Relaxed structures: InP

In InP at 0.5 GPa, every P atom was replaced by N, As or Sb. Each began in the structure of InP, and the atoms and the lattice relaxed at 0.5 GPa within its symmetry.

InN (P63mc), at 0.5 GPa, relaxed in PBE (ABINIT):
{"group": "P6_3mc", "cell": {"a": 3.58, "c": 5.788}, "sites": [["In", "2b", "1/3", "2/3", 0.9982], ["N", "2b", "1/3", "2/3", 0.3768]]}

InAs (P63mc), at 0.5 GPa, relaxed in PBE (ABINIT):
{"group": "P6_3mc", "cell": {"a": 4.355, "c": 7.157}, "sites": [["As", "2b", "1/3", "2/3", 0.3747], ["In", "2b", "1/3", "2/3", 0.0003]]}

InSb (P63mc), at 0.5 GPa, relaxed in PBE (ABINIT):
{"group": "P6_3mc", "cell": {"a": 4.663, "c": 7.673}, "sites": [["In", "2b", "1/3", "2/3", 0.0005], ["Sb", "2b", "1/3", "2/3", 0.3745]]}
